Monoclinic Ga5Te6 from first principles

This crystal was built from In5Te6 (C2/m) by replacing In by Ga.

PBEsol: plane-wave DFT (our DFT code), gave the structure
HSE06: hybrid DFT (our DFT code), relaxed for itself
MACE-MPA-0: machine-learned potential, relaxed for itself

Computing times, on virtual CPUs of a shared AMD EPYC server
Method | k-points | One run
PBEsol (our DFT code) | 5×5×5 | 76 s on 1 CPU
r2SCAN (our DFT code) | 5×5×5 | 69 s on 1 CPU
r2SCAN-L (VASP) | 5×5×5 | not given
HSE06 (our DFT code) | 5×5×5 | 57 s on 8 CPUs
HSE12s (our DFT code) | 5×5×5 | 74 s on 8 CPUs
MACE-MPA-0 | n/a | under 1 s on 1 CPU
One run is the wall time to compute the 11-atom cell from scratch, at fixed geometry with those k-points, plus any analysis of its bands, orbitals and charges, which differs between methods.

A machine-learned potential finds that this structure, once disturbed, distorts and gains at least 22 meV per atom. HSE06 tends to make a metal's bands too wide and its moments too large, so a GGA is often nearer to measurement. The density of states is a broadened average over interpolated bands, and can be 20% or more from the value at the Fermi level itself.

The crystal is monoclinic (C2/m). Its primitive cell in POSCAR format:
Ga5Te6
1.0
-1.1857 3.29 -6.0474
-1.1857 3.29 6.0474
7.0171 -0.0017 0
Ga Te
5 6
Direct
0 0 0
0.6819 0.3181 0
0.3181 0.6819 0
0.8387 0.1613 0.5
0.1613 0.8387 0.5
0.2517 0.2517 0.7586
0.7483 0.7483 0.2414
0.9088 0.5805 0.744
0.0912 0.4195 0.256
0.4195 0.0912 0.256
0.5805 0.9088 0.744

At 0 K, PBEsol finds no imaginary vibration at the zone centre.

Formation energy (eV/atom): PBEsol gives −0.209, HSE06 gives −0.243, MACE-MPA-0 gives −0.242
Volume per atom (Å³): PBEsol gives 25.38, HSE06 gives 26.08, MACE-MPA-0 gives 26.62
Bulk modulus (GPa): PBEsol gives 50, MACE-MPA-0 gives 41
Density of states within 0.4 eV of E_F (states/eV per atom): PBEsol gives 0.32, HSE06 gives 0.25
Shear modulus (GPa): PBEsol gives 27, MACE-MPA-0 gives 18
Debye temperature from elasticity (K): PBEsol gives 227, MACE-MPA-0 gives 189

It has no band gap in PBEsol, and the states at the Fermi level are mainly Te p and Ga s. It has none in HSE06 or HSE12s either.